Monoclinic GeNbSi2C3Sn from first principles

GeNbSi2C3Sn was built from GeSi3C3Sn (Cm; itself made from SiC by substitution) by replacing 33.3% of the Si by Pb in an ordered pattern, then replacing Pb by Nb.

Method
We optimised the atoms and lattice with plane-wave r2SCAN, keeping the symmetry. For comparison we relaxed it with the hybrid HSE06 and PBEsol.

Computing times, on virtual CPUs of a shared AMD EPYC server
Method | k-points | One run
r2SCAN | 9×9×8 | 3.2 min on 1 CPU
PBEsol | 9×9×8 | 1.8 min on 1 CPU
r2SCAN+SOC | 9×9×8 | 2.6 min on 4 CPUs
HSE06 | 7×7×7 | 2.5 min on 4 CPUs
PBEsol+DMFT (w2dynamics) | 8×8×6 | not given
One run is the wall time to compute the 8-atom cell from scratch, at fixed geometry with those k-points, plus any analysis of its bands, orbitals and charges, which differs between methods. DMFT's k-points and times are for primitive cells, which can have fewer atoms, and one run covers its bands and all the iterations of its loop.

An atom moved by 0.8 Å as the cell relaxed, so its bonds may not be those that it was built with. The cell's proportions changed by 37% as it relaxed. The formation energy's elemental references include diamond-cubic C. HSE06 tends to make a metal's bands too wide and its moments too large, so a GGA is often nearer to measurement. The density of states is a broadened average over interpolated bands, and can be 20% or more from the value at the Fermi level itself.

Structure
data_GeNbSi2C3Sn
_symmetry_space_group_name_H-M 'Cm'
_symmetry_Int_Tables_number 8
_cell_length_a 6.195
_cell_length_b 6.982
_cell_length_c 5.974
_cell_angle_alpha 90
_cell_angle_beta 109.04
_cell_angle_gamma 90
loop_
_atom_site_label
_atom_site_fract_x
_atom_site_fract_y
_atom_site_fract_z
C1 0.345 0 0.9092
C2 0.0399 0.2745 0.5377
Nb1 0.4523 0 0.2906
Si1 0.3436 0.2207 0.7238
Ge1 0.0192 0 0.9456
Sn1 0.9165 0 0.3318

Properties
Property | r2SCAN | HSE06 | PBEsol
Formation energy (eV/atom) | 0.330 | 0.397 | 0.374
Volume per atom (Å³) | 15.26 | 15.13 | 15.11
Bulk modulus (GPa) | n/a | n/a | 135
Density of states at E_F (states/eV per atom) | 0.40 | 0.34 | 0.41
Shear modulus (GPa) | n/a | n/a | 47
Debye temperature from elasticity (K) | n/a | n/a | 409

It has no band gap in r2SCAN, and the states at the Fermi level are mainly Nb d. It has none in HSE06 either. Dynamical mean-field theory (PBEsol+DMFT in w2dynamics; U = 3 eV and J = 0.48 eV on Nb d) describes the paramagnet at 600 K. Such results depend on U and J. The paramagnet is a metal whose quasiparticles are damped, so its mass enhancement is rough. It has a mass enhancement of 1.5 and no large unscreened d moment.

Stability
At 0 K, r2SCAN finds no imaginary vibration at the zone centre. In r2SCAN it is unstable against its elements.